Relaxed structures: Si7C

Biaxial strain was applied to Si7C in the (111) plane. Positive strain is tensile. The atoms and the rest of the lattice relaxed, so that the only stress is the imposed one.

Si7C (P-43m), -1.6% biaxial strain in the (111) plane, relaxed in PBEsol (VASP):
{"group": "R3m", "cell": {"a": 7.184, "c": 9.012}, "sites": [["C", "3a", 0, 0, 0.2492], ["Si", "3a", 0, 0, 0.4706], ["Si", "9b", 0.0018, 0.5009, 0.2518], ["Si", "9b", 0.1837, 0.3675, 0.8416]]}

Si7C (P-43m), -0.8% biaxial strain in the (111) plane, relaxed in PBEsol (VASP):
{"group": "R3m", "cell": {"a": 7.242, "c": 8.975}, "sites": [["C", "3a", 0, 0, 0.2497], ["Si", "3a", 0, 0, 0.4724], ["Si", "9b", 0.0008, 0.5004, 0.2508], ["Si", "9b", 0.184, 0.368, 0.8418]]}

Si7C (P-43m), +0.8% biaxial strain in the (111) plane, relaxed in PBEsol (VASP):
{"group": "R3m", "cell": {"a": 7.359, "c": 8.907}, "sites": [["C", "3a", 0, 0, 0.7498], ["Si", "3a", 0, 0, 0.5249], ["Si", "9b", 0.0006, 0.5003, 0.7508], ["Si", "9b", 0.0352, 0.5176, 0.491]]}

Si7C (P-43m), +1.6% biaxial strain in the (111) plane, relaxed in PBEsol (VASP):
{"group": "R3m", "cell": {"a": 7.418, "c": 8.874}, "sites": [["C", "3a", 0, 0, 0.7496], ["Si", "3a", 0, 0, 0.5238], ["Si", "9b", 0.001, 0.5005, 0.7516], ["Si", "9b", 0.0353, 0.5177, 0.4906]]}

Si7C (P-43m), +1.6% biaxial strain in the (111) plane, other dimensions held, relaxed in PBEsol (VASP):
{"group": "R3m", "cell": {"a": 7.418, "c": 8.942}, "sites": [["C", "3a", 0, 0, 0.7497], ["Si", "3a", 0, 0, 0.5245], ["Si", "9b", 0.0007, 0.5003, 0.751], ["Si", "9b", 0.0349, 0.5175, 0.4909]]}
